Relaxed structures: Mg2SeTe

Films of Mg2SeTe were cut with (10-10) or (11-20) faces. Each has the bulk's composition, and bare surfaces. Indices refer to the conventional cell of the ordered crystal (R-3m). On the cubic axes of the simpler crystal in which Se and Te aren't told apart, (10-10) is of the type {211} and (11-20) is of the type {110}. The in-plane lattice was held at the bulk's, and all atoms relaxed.

The (10-10) surface of Mg2SeTe (R-3m), 10.4 Å film, relaxed in HSE06:
36
Lattice="4.0314 0 0 0 19.772 0 0 0 22.2795" pbc="T T F"
Te 2.016 6.882 6.324
Se 2.016 16.407 6.543
Mg 2.016 2.22 7.183
Mg 2.016 11.472 7.229
Te 0 13.155 7.232
Mg 0 17.574 7.498
Se 0 3.56 7.71
Mg 0 7.987 7.765
Te 2.016 19.718 8.475
Mg 2.016 5.345 8.652
Mg 2.016 15.003 8.652
Se 2.016 9.767 8.995
Mg 0 1.92 9.93
Mg 0 11.429 9.987
Se 0 16.394 9.996
Te 0 6.624 10.283
Mg 2.016 17.951 10.896
Se 2.016 3.295 11.14
Te 2.016 13.181 11.14
Mg 2.016 8.411 11.384
Te 0 19.739 11.996
Mg 0 4.671 12.349
Se 0 9.969 12.283
Mg 0 14.934 12.292
Se 2.016 16.595 13.284
Mg 2.016 1.246 13.628
Mg 2.016 11.36 13.628
Te 2.016 6.645 13.805
Mg 0 18.375 14.514
Se 0 3.031 14.57
Mg 0 8.789 14.782
Te 0 13.208 15.047
Mg 2.016 4.37 15.096
Mg 2.016 14.891 15.051
Se 2.016 9.956 15.737
Te 2.016 19.481 15.955

The (10-10) surface of Mg2SeTe (R-3m), 10.4 Å film, relaxed in PBEsol:
36
Lattice="4.0181 0 0 0 19.6971 0 0 0 22.2795" pbc="T T F"
Te 2.009 6.787 6.391
Se 2.009 16.285 6.548
Mg 2.009 2.217 7.181
Mg 2.009 11.379 7.222
Te 0 13.092 7.239
Mg 0 17.478 7.504
Se 0 3.57 7.725
Mg 0 7.939 7.81
Te 2.009 19.613 8.438
Mg 2.009 14.906 8.678
Mg 2.009 5.286 8.758
Se 2.009 9.695 9.016
Mg 0 1.902 9.893
Mg 0 11.39 9.957
Se 0 16.303 9.995
Te 0 6.609 10.345
Mg 2.009 17.869 10.856
Se 2.009 3.283 11.14
Te 2.009 13.131 11.14
Mg 2.009 8.394 11.423
Te 0 19.653 11.935
Se 0 9.96 12.285
Mg 0 14.873 12.322
Mg 0 4.664 12.386
Se 2.009 16.568 13.263
Mg 2.009 1.28 13.522
Mg 2.009 11.357 13.601
Te 2.009 6.65 13.841
Mg 0 18.324 14.47
Se 0 2.996 14.554
Mg 0 8.785 14.776
Te 0 13.171 15.04
Mg 2.009 4.349 15.099
Mg 2.009 14.884 15.058
Se 2.009 9.978 15.731
Te 2.009 19.475 15.889

The (10-10) surface of Mg2SeTe (R-3m), 10.4 Å film, relaxed in r2SCAN:
36
Lattice="4.0412 0 0 0 19.8169 0 0 0 22.2795" pbc="T T F"
Te 2.021 6.959 6.304
Se 2.021 16.459 6.524
Mg 2.021 2.244 7.178
Mg 2.021 11.48 7.217
Te 0 13.165 7.222
Mg 0 17.618 7.48
Se 0 3.582 7.704
Mg 0 8.04 7.771
Te 2.021 19.782 8.467
Mg 2.021 5.381 8.612
Mg 2.021 15.035 8.621
Se 2.021 9.808 9.02
Mg 0 1.928 9.94
Mg 0 11.451 10.013
Se 0 16.438 9.969
Te 0 6.64 10.266
Mg 2.021 17.995 10.887
Se 2.021 3.303 11.14
Te 2.021 13.211 11.14
Mg 2.021 8.427 11.392
Te 0 19.783 12.014
Mg 0 4.677 12.339
Se 0 9.985 12.311
Mg 0 14.971 12.267
Se 2.021 16.614 13.26
Mg 2.021 1.224 13.667
Mg 2.021 11.387 13.658
Te 2.021 6.641 13.813
Mg 0 18.383 14.509
Se 0 3.023 14.576
Mg 0 8.804 14.8
Mg 2.021 4.362 15.101
Te 0 13.257 15.057
Mg 2.021 14.942 15.063
Se 2.021 9.964 15.755
Te 2.021 19.464 15.975
